Relaxed structures: Ti2VMoN4

Biaxial strain was applied to Ti2VMoN4 in the (010) plane. Positive strain is tensile. Indices refer to the conventional cell of the ordered crystal (Cm). The atoms and the rest of the lattice relaxed, so that the only stress is the imposed one.

Ti2VMoN4 (Cm), +1.2% biaxial strain in the (010) plane, relaxed in PBE (VASP):
{"group": "Cm", "cell": {"a": 10.096, "b": 2.939, "c": 5.346, "beta": 101.11}, "sites": [["Mo", "2a", 0.2386, 0, 0.7441], ["N", "2a", 0.1167, 0.5, 0.8834], ["N", "2a", 0.1224, 0, 0.3587], ["N", "2a", 0.3736, 0, 0.1325], ["N", "2a", 0.3819, 0.5, 0.617], ["Ti", "2a", 0.2575, 0.5, 0.275], ["Ti", "2a", 0.4851, 0.5, 0.9826], ["V", "2a", 0.0243, 0.5, 0.5067]]}

Ti2VMoN4 (Cm), +2.4% biaxial strain in the (010) plane, relaxed in PBE (VASP):
{"group": "Cm", "cell": {"a": 10.216, "b": 2.919, "c": 5.409, "beta": 101.11}, "sites": [["Mo", "2a", 0.2376, 0, 0.7441], ["N", "2a", 0.1159, 0.5, 0.8821], ["N", "2a", 0.1231, 0, 0.3596], ["N", "2a", 0.373, 0, 0.1309], ["N", "2a", 0.3818, 0.5, 0.617], ["Ti", "2a", 0.2593, 0.5, 0.2788], ["Ti", "2a", 0.4833, 0.5, 0.9793], ["V", "2a", 0.026, 0.5, 0.5083]]}

Ti2VMoN4 (Cm), +3.6% biaxial strain in the (010) plane, relaxed in PBE (VASP):
{"group": "Cm", "cell": {"a": 10.335, "b": 2.9, "c": 5.473, "beta": 101.11}, "sites": [["Mo", "2a", 0.2366, 0, 0.7443], ["N", "2a", 0.1147, 0.5, 0.88], ["N", "2a", 0.1242, 0, 0.361], ["N", "2a", 0.3724, 0, 0.1294], ["N", "2a", 0.3816, 0.5, 0.6172], ["Ti", "2a", 0.2613, 0.5, 0.283], ["Ti", "2a", 0.4813, 0.5, 0.9755], ["V", "2a", 0.0279, 0.5, 0.5095]]}

Ti2VMoN4 (Cm), +3.6% biaxial strain in the (010) plane, other dimensions held, relaxed in PBE (VASP):
{"group": "Cm", "cell": {"a": 10.335, "b": 2.963, "c": 5.473, "beta": 101.11}, "sites": [["Mo", "2a", 0.2353, 0, 0.7454], ["N", "2a", 0.1138, 0.5, 0.8779], ["N", "2a", 0.1248, 0, 0.3616], ["N", "2a", 0.373, 0, 0.1305], ["N", "2a", 0.3806, 0.5, 0.619], ["Ti", "2a", 0.2615, 0.5, 0.2842], ["Ti", "2a", 0.4817, 0.5, 0.9749], ["V", "2a", 0.0294, 0.5, 0.5066]]}
